Relaxed structures: Mg2CdZnSe4

Films of Mg2CdZnSe4 with (010) faces were cut to different thicknesses. Each has the bulk's composition, and bare surfaces. Indices refer to the conventional cell of the ordered crystal (Cm). The in-plane lattice was held at the bulk's, and all atoms relaxed.

Mg2CdZnSe4 (Cm), relaxed in HSE06:
{"group": "Cm", "cell": {"a": 15.495, "b": 4.201, "c": 7.277, "beta": 117.78}, "sites": [["Cd", "2a", 0.4958, 0.5, 0.3289], ["Mg", "2a", 0.0026, 0.5, 0.8366], ["Mg", "2a", 0.2525, 0.5, 0.4228], ["Se", "2a", 0.0661, 0.5, 0.2277], ["Se", "2a", 0.0667, 0, 0.7375], ["Se", "2a", 0.3027, 0.5, 0.1273], ["Se", "2a", 0.3134, 0, 0.6556], ["Zn", "2a", 0.2485, 0, 0.9119]]}

Mg2CdZnSe4 (Cm), relaxed in PBEsol:
{"group": "Cm", "cell": {"a": 15.39, "b": 4.169, "c": 7.225, "beta": 117.72}, "sites": [["Cd", "2a", 0.0055, 0, 0.6721], ["Mg", "2a", 0.2475, 0, 0.5765], ["Mg", "2a", 0.4967, 0, 0.1629], ["Se", "2a", 0.1862, 0.5, 0.3419], ["Se", "2a", 0.1982, 0, 0.8754], ["Se", "2a", 0.4319, 0.5, 0.2634], ["Se", "2a", 0.4345, 0, 0.7709], ["Zn", "2a", 0.2512, 0.5, 0.0884]]}

The (010) surface of Mg2CdZnSe4 (Cm), 4.2 Å film, relaxed in HSE06:
16
Lattice="13.7091 0.0058 0 -0.0327 7.2774 0 0 0 15.0845" pbc="T T F"
Se 12.723 1.198 6.067
Se 9.245 5.97 6.298
Se 5.764 1.306 6.484
Se 2.544 6.09 6.487
Mg 10.439 0.801 7.016
Mg 0.134 6.485 7.053
Zn 3.55 0.847 7.299
Cd 6.903 6.435 7.305
Cd 0.065 2.794 7.78
Zn 10.388 4.489 7.786
Mg 7.005 2.849 8.031
Mg 3.568 4.437 8.068
Se 9.415 2.454 8.597
Se 12.602 4.948 8.601
Se 2.407 2.328 8.786
Se 5.852 4.833 9.018

The (010) surface of Mg2CdZnSe4 (Cm), 4.2 Å film, relaxed in PBEsol:
16
Lattice="13.6237 0.0001 0 -0.0355 7.225 0 0 0 15.0845" pbc="T T F"
Se 12.626 1.187 6.034
Se 9.167 5.906 6.329
Se 2.545 6.058 6.425
Se 5.733 1.287 6.483
Mg 10.376 0.784 7.069
Mg 0.146 6.453 7.054
Zn 3.53 0.837 7.285
Cd 6.848 6.387 7.351
Cd 0.054 2.774 7.733
Zn 10.324 4.45 7.799
Mg 6.975 2.841 8.03
Mg 3.546 4.397 8.015
Se 12.527 4.9 8.602
Se 9.374 2.446 8.66
Se 2.373 2.294 8.755
Se 5.796 4.8 9.051

The (010) surface of Mg2CdZnSe4 (Cm), 4.2 Å film, relaxed in r2SCAN:
16
Lattice="13.6975 -0.0001 0 -0.0358 7.2549 0 0 0 15.0845" pbc="T T F"
Se 12.71 1.191 6.047
Se 9.227 5.934 6.304
Se 5.749 1.307 6.496
Se 2.549 6.069 6.494
Mg 10.435 0.786 7.012
Mg 0.139 6.475 7.048
Zn 3.548 0.84 7.305
Cd 6.89 6.416 7.319
Cd 0.059 2.789 7.765
Zn 10.378 4.468 7.78
Mg 7.006 2.847 8.037
Mg 3.568 4.414 8.072
Se 9.416 2.442 8.591
Se 12.58 4.935 8.589
Se 2.396 2.306 8.78
Se 5.843 4.819 9.038

The (010) surface of Mg2CdZnSe4 (Cm), 6.3 Å film, relaxed in HSE06:
24
Lattice="13.7091 0.0058 0 -0.0327 7.2774 0 0 0 17.1689" pbc="T T F"
Se 12.798 1.383 6.251
Se 5.857 1.349 6.359
Se 9.469 5.872 6.418
Se 2.54 6.009 6.388
Mg 10.43 0.893 6.838
Cd 6.987 6.389 6.821
Mg 0.116 6.464 6.806
Zn 3.607 0.799 6.951
Se 2.545 2.312 8.584
Mg 6.683 2.38 8.584
Se 9.348 2.436 8.584
Cd 13.517 2.402 8.584
Se 5.839 4.81 8.584
Mg 3.234 4.851 8.584
Zn 10.135 4.903 8.584
Se 12.707 4.989 8.584
Zn 3.607 0.799 10.218
Mg 10.43 0.893 10.33
Cd 6.987 6.389 10.348
Mg 0.116 6.464 10.363
Se 5.857 1.349 10.81
Se 9.469 5.872 10.751
Se 2.54 6.009 10.781
Se 12.798 1.383 10.918

The (010) surface of Mg2CdZnSe4 (Cm), 6.3 Å film, relaxed in PBEsol:
24
Lattice="13.6237 0.0001 0 -0.0355 7.225 0 0 0 17.1689" pbc="T T F"
Se 12.726 1.406 6.242
Se 5.806 1.331 6.358
Se 9.408 5.804 6.428
Se 2.533 5.955 6.373
Mg 0.118 6.44 6.828
Mg 10.369 0.88 6.859
Cd 6.956 6.36 6.874
Zn 3.593 0.762 6.998
Se 2.513 2.275 8.584
Mg 6.637 2.345 8.584
Se 9.289 2.444 8.584
Cd 13.416 2.361 8.584
Mg 3.19 4.819 8.584
Se 5.791 4.767 8.584
Zn 10.071 4.878 8.584
Se 12.61 4.937 8.584
Zn 3.593 0.762 10.171
Mg 10.369 0.88 10.31
Mg 0.118 6.44 10.341
Cd 6.956 6.36 10.295
Se 9.408 5.804 10.741
Se 5.806 1.331 10.811
Se 2.533 5.955 10.796
Se 12.726 1.406 10.927

The (010) surface of Mg2CdZnSe4 (Cm), 6.3 Å film, relaxed in r2SCAN:
24
Lattice="13.6975 -0.0001 0 -0.0358 7.2549 0 0 0 17.1689" pbc="T T F"
Se 12.786 1.382 6.243
Se 5.839 1.34 6.367
Se 9.461 5.844 6.427
Se 2.54 5.992 6.392
Mg 10.421 0.894 6.834
Mg 0.114 6.447 6.803
Cd 6.981 6.369 6.84
Zn 3.609 0.783 6.979
Se 2.535 2.296 8.584
Mg 6.686 2.368 8.584
Se 9.345 2.435 8.584
Cd 13.496 2.385 8.584
Mg 3.227 4.829 8.584
Se 5.824 4.78 8.584
Zn 10.13 4.891 8.584
Se 12.687 4.973 8.584
Zn 3.609 0.783 10.19
Mg 10.421 0.894 10.335
Cd 6.981 6.369 10.329
Mg 0.114 6.447 10.366
Se 9.461 5.844 10.742
Se 5.839 1.34 10.802
Se 2.54 5.992 10.777
Se 12.786 1.382 10.926

The (010) surface of Mg2CdZnSe4 (Cm), 8.3 Å film, relaxed in HSE06:
32
Lattice="13.7091 0.0058 0 -0.0327 7.2774 0 0 0 19.2534" pbc="T T F"
Se 12.803 1.312 6.14
Se 5.863 1.333 6.334
Se 9.462 5.892 6.405
Se 2.563 6.062 6.381
Mg 0.155 6.479 6.908
Mg 10.499 0.845 6.969
Cd 7.017 6.425 6.966
Zn 3.648 0.813 7.057
Cd 13.617 2.436 8.347
Mg 6.723 2.426 8.468
Zn 10.173 4.835 8.477
Mg 3.284 4.856 8.491
Se 9.349 2.448 8.589
Se 12.711 4.935 8.583
Se 2.585 2.34 8.651
Se 5.861 4.831 8.683
Se 12.731 1.195 10.57
Se 9.423 5.982 10.602
Se 5.873 1.293 10.67
Se 2.478 6.084 10.664
Zn 3.335 1.193 10.777
Mg 10.155 1.22 10.762
Mg 13.561 6.067 10.785
Cd 6.746 6.072 10.907
Zn 10.487 4.455 12.197
Cd 0.179 2.784 12.288
Mg 7.026 2.843 12.345
Mg 3.628 4.481 12.285
Se 2.623 2.251 12.849
Se 9.434 2.426 12.873
Se 12.701 4.975 12.919
Se 5.932 4.947 13.113

The (010) surface of Mg2CdZnSe4 (Cm), 8.3 Å film, relaxed in PBEsol:
32
Lattice="13.6237 0.0001 0 -0.0355 7.225 0 0 0 19.2534" pbc="T T F"
Se 12.725 1.325 6.138
Se 5.819 1.307 6.332
Se 2.554 6.019 6.349
Se 9.398 5.825 6.451
Cd 6.986 6.397 7.045
Mg 0.168 6.467 6.961
Zn 3.634 0.782 7.084
Mg 10.459 0.816 7.053
Cd 13.537 2.412 8.343
Mg 6.665 2.394 8.469
Mg 3.245 4.831 8.473
Zn 10.103 4.796 8.511
Se 2.569 2.309 8.643
Se 9.278 2.446 8.622
Se 12.612 4.881 8.591
Se 5.813 4.794 8.717
Se 12.642 1.182 10.537
Se 9.363 5.922 10.611
Se 2.448 6.058 10.632
Zn 3.309 1.183 10.742
Se 5.818 1.269 10.663
Mg 10.075 1.218 10.781
Mg 13.46 6.006 10.784
Cd 6.707 6.025 10.91
Cd 0.192 2.784 12.208
Mg 3.63 4.428 12.2
Zn 10.429 4.395 12.169
Mg 6.997 2.854 12.292
Se 2.604 2.213 12.802
Se 9.384 2.407 12.904
Se 12.613 4.919 12.922
Se 5.895 4.937 13.115

The (010) surface of Mg2CdZnSe4 (Cm), 8.3 Å film, relaxed in r2SCAN:
32
Lattice="13.6975 -0.0001 0 -0.0358 7.2549 0 0 0 19.2534" pbc="T T F"
Se 12.793 1.309 6.128
Se 5.845 1.328 6.347
Se 9.452 5.861 6.42
Se 2.564 6.046 6.391
Mg 0.152 6.462 6.904
Mg 10.493 0.842 6.965
Cd 7.013 6.41 6.992
Zn 3.649 0.8 7.082
Cd 13.604 2.421 8.342
Mg 6.72 2.415 8.477
Mg 3.279 4.839 8.499
Zn 10.164 4.816 8.485
Se 9.342 2.442 8.585
Se 12.69 4.915 8.578
Se 2.581 2.325 8.656
Se 5.848 4.809 8.695
Se 12.715 1.182 10.558
Se 9.412 5.952 10.597
Se 5.859 1.287 10.675
Se 2.475 6.069 10.668
Zn 3.333 1.189 10.768
Mg 10.146 1.212 10.754
Mg 13.55 6.042 10.777
Cd 6.738 6.048 10.912
Zn 10.48 4.428 12.171
Cd 0.182 2.782 12.261
Mg 7.019 2.834 12.35
Mg 3.626 4.469 12.288
Se 2.621 2.233 12.834
Se 9.43 2.418 12.863
Se 12.676 4.955 12.906
Se 5.926 4.936 13.125

The (010) surface of Mg2CdZnSe4 (Cm), 10.4 Å film, relaxed in HSE06:
40
Lattice="13.7091 0.0058 0 -0.0327 7.2774 0 0 0 21.3378" pbc="T T F"
Se 12.844 1.348 6.183
Se 5.873 1.35 6.32
Se 9.51 5.905 6.435
Se 2.579 6.038 6.385
Mg 10.526 0.874 6.944
Cd 7.046 6.439 6.862
Mg 0.172 6.479 6.869
Zn 3.661 0.797 7.025
Cd 13.626 2.419 8.441
Mg 6.731 2.402 8.488
Se 5.866 4.804 8.52
Mg 3.29 4.851 8.523
Zn 10.191 4.862 8.539
Se 12.721 4.93 8.533
Se 2.598 2.336 8.617
Se 9.356 2.475 8.551
Zn 3.376 1.168 10.669
Se 5.889 1.246 10.669
Mg 10.16 1.243 10.669
Se 12.739 1.219 10.669
Cd 6.781 6.02 10.669
Se 9.454 5.988 10.669
Se 2.477 6.092 10.669
Mg 13.578 6.076 10.669
Se 2.598 2.336 12.721
Mg 6.731 2.402 12.849
Se 9.356 2.475 12.787
Se 5.866 4.804 12.817
Mg 3.29 4.851 12.814
Zn 10.191 4.862 12.799
Se 12.721 4.93 12.805
Cd 13.626 2.419 12.896
Zn 3.661 0.797 14.313
Mg 10.526 0.874 14.394
Cd 7.046 6.439 14.476
Mg 0.172 6.479 14.469
Se 9.51 5.905 14.903
Se 5.873 1.35 15.018
Se 2.579 6.038 14.953
Se 12.844 1.348 15.155

The (010) surface of Mg2CdZnSe4 (Cm), 10.4 Å film, relaxed in PBEsol:
40
Lattice="13.6237 0.0001 0 -0.0355 7.225 0 0 0 21.3378" pbc="T T F"
Se 12.782 1.364 6.194
Se 5.82 1.339 6.331
Se 2.58 5.985 6.384
Se 9.448 5.842 6.471
Cd 7.017 6.425 6.934
Mg 0.19 6.459 6.924
Mg 10.487 0.852 7.006
Zn 3.648 0.764 7.079
Mg 6.676 2.375 8.502
Cd 13.545 2.385 8.461
Mg 3.256 4.817 8.539
Se 5.824 4.775 8.538
Se 12.62 4.871 8.537
Se 2.581 2.298 8.639
Se 9.288 2.478 8.56
Zn 10.121 4.828 8.562
Zn 3.351 1.144 10.669
Se 5.832 1.216 10.669
Mg 10.074 1.245 10.669
Se 12.651 1.212 10.669
Se 9.397 5.933 10.669
Cd 6.746 5.968 10.669
Mg 13.465 6.014 10.669
Se 2.44 6.057 10.669
Se 2.581 2.298 12.699
Mg 6.676 2.375 12.835
Se 9.288 2.478 12.778
Mg 3.256 4.817 12.799
Se 5.824 4.775 12.8
Zn 10.121 4.828 12.776
Se 12.62 4.871 12.801
Cd 13.545 2.385 12.877
Zn 3.648 0.764 14.258
Mg 10.487 0.852 14.332
Cd 7.017 6.425 14.404
Mg 0.19 6.459 14.414
Se 9.448 5.842 14.867
Se 5.82 1.339 15.007
Se 2.58 5.985 14.954
Se 12.782 1.364 15.144

The (010) surface of Mg2CdZnSe4 (Cm), 10.4 Å film, relaxed in r2SCAN:
40
Lattice="13.6975 -0.0001 0 -0.0358 7.2549 0 0 0 21.3378" pbc="T T F"
Se 12.835 1.347 6.18
Se 5.852 1.345 6.333
Se 2.578 6.02 6.396
Se 9.501 5.878 6.454
Mg 10.52 0.875 6.947
Cd 7.04 6.425 6.887
Mg 0.17 6.462 6.871
Zn 3.661 0.783 7.054
Cd 13.615 2.404 8.445
Mg 6.728 2.391 8.495
Mg 3.286 4.831 8.531
Se 5.854 4.782 8.529
Zn 10.183 4.846 8.548
Se 12.699 4.91 8.534
Se 2.596 2.318 8.629
Se 9.348 2.471 8.554
Zn 3.375 1.154 10.669
Se 5.875 1.238 10.669
Mg 10.152 1.24 10.669
Se 12.725 1.209 10.669
Cd 6.781 5.999 10.669
Se 9.45 5.961 10.669
Mg 13.564 6.048 10.669
Se 2.471 6.073 10.669
Se 2.596 2.318 12.709
Mg 6.728 2.391 12.843
Se 9.348 2.471 12.784
Mg 3.286 4.831 12.807
Se 5.854 4.782 12.808
Zn 10.183 4.846 12.789
Se 12.699 4.91 12.804
Cd 13.615 2.404 12.893
Zn 3.661 0.783 14.283
Mg 10.52 0.875 14.391
Cd 7.04 6.425 14.451
Mg 0.17 6.462 14.467
Se 9.501 5.878 14.883
Se 2.578 6.02 14.942
Se 5.852 1.345 15.005
Se 12.835 1.347 15.158
